Crystal record: LaYSb2 (P4/mmm)

LaYSb2 was built from LaN (Fm-3m) by replacing 50% of the La by Y in an ordered pattern, then replacing N by Sb.

Method
We optimised the atoms and lattice with plane-wave r2SCAN in VASP, keeping the symmetry. For comparison we relaxed it with PBEsol (VASP), the machine-learned potential PET-MAD-S 1.6 and revTPSS (VASP).

Computing times, on virtual CPUs of a shared Intel Xeon server
Method | k-points | One run
r2SCAN (VASP) | 9×9×6 | not given
r2SCAN (GPAW) | 9×9×6 | 6.3 min on 8 CPUs
PBEsol (VASP) | 9×9×6 | not given
revTPSS (VASP) | 9×9×6 | not given
HSE06 (VASP) | 5×5×4 | not given
PET-MAD-S 1.6 | n/a | under 1 s on 1 CPU
One run is the wall time to compute the 4-atom cell from scratch, at fixed geometry with those k-points, plus any analysis of its bands, orbitals and charges, which differs between methods.

The density of states is a broadened average over interpolated bands, and can be 20% or more from the value at the Fermi level itself.

Structure
The crystal is tetragonal (P4/mmm). Its primitive cell in POSCAR format:
LaYSb2
1.0
0 -3.1999 -3.1999
0 3.1999 -3.1999
6.3895 0 0
Sb Y La
2 1 1
Direct
0 0 0.5
0.5 0.5 0
0 0 0
0.5 0.5 0.5

Properties
Formation energy (eV/atom): r2SCAN gives −1.440, PBEsol gives −1.195, PET-MAD-S 1.6 gives −1.426, revTPSS gives −1.245
Volume per atom (Å³): r2SCAN gives 32.71, PBEsol gives 31.18, PET-MAD-S 1.6 gives 32.64, revTPSS gives 31.85
Bulk modulus (GPa): PET-MAD-S 1.6 gives 56
Density of states at E_F (states/eV per atom): r2SCAN gives 0.09, PBEsol gives 0.14, revTPSS gives 0.13
Shear modulus (GPa): PET-MAD-S 1.6 gives 31
Debye temperature from elasticity (K): PET-MAD-S 1.6 gives 236
Highest phonon at Γ (cm⁻¹): PET-MAD-S 1.6 gives 148

It has no band gap in r2SCAN, and the states at the Fermi level are mainly Sb p and Y d.

Stability
At 0 K, local-orbital LDA in the program CP2K finds no imaginary vibration at the zone centre.